Monoclinic Ag3Zn3SnGe from first principles

Ag3Zn3SnGe was modelled from Pd3Zn3SnGe (Pm; itself made from Cu3Sn by substitution) by replacing Pd by Ag.

How was it computed?
We optimised the atoms and lattice with plane-wave PBEsol in GPAW, keeping the symmetry. For comparison we relaxed it with the machine-learned potential MACE-MPA-0.

Computing times, on virtual CPUs of a shared server
Method | k-points | One run
PBEsol (GPAW) | 9×9×7 | 4.4 min on 8 CPUs
MACE-MPA-0 | n/a | under 1 s on 1 CPU
One run is the wall time to compute the 8-atom cell from scratch, at fixed geometry with those k-points, plus any analysis of its bands, orbitals and charges, which differs between methods.

The density of states is a broadened average over interpolated bands, and can be 20% or more from the value at the Fermi level itself.

What does the calculation predict?
Property | PBEsol | MACE-MPA-0
Formation energy (eV/atom) | 0.070 | 0.072
Volume per atom (Å³) | 17.17 | 18.18
Bulk modulus (GPa) | n/a | 56
Density of states at E_F (states/eV per atom) | 0.29 | n/a

It has no band gap in PBEsol.

What is known of its stability?
At 0 K, MACE-MPA-0 finds it unstable, with imaginary vibration in a supercell of 64 atoms (down to 26i cm⁻¹). In PBEsol it is unstable against its elements.

Where are the atoms?
{"space_group": "Pm (No. 6)", "abc_angstrom": [5.189, 4.538, 5.903], "angles": [90, 98.7, 90], "sites": [["Zn", "1b", 0.6926, 0.5, 0.9683], ["Zn", "1a", 0.8604, 0, 0.2066], ["Zn", "1a", 0.295, 0, 0.5316], ["Ge", "1a", 0.3576, 0, 0.0223], ["Ag", "1b", 0.1303, 0.5, 0.2772], ["Ag", "1a", 0.8356, 0, 0.7305], ["Ag", "1b", 0.1779, 0.5, 0.7917], ["Sn", "1b", 0.6506, 0.5, 0.4717]]}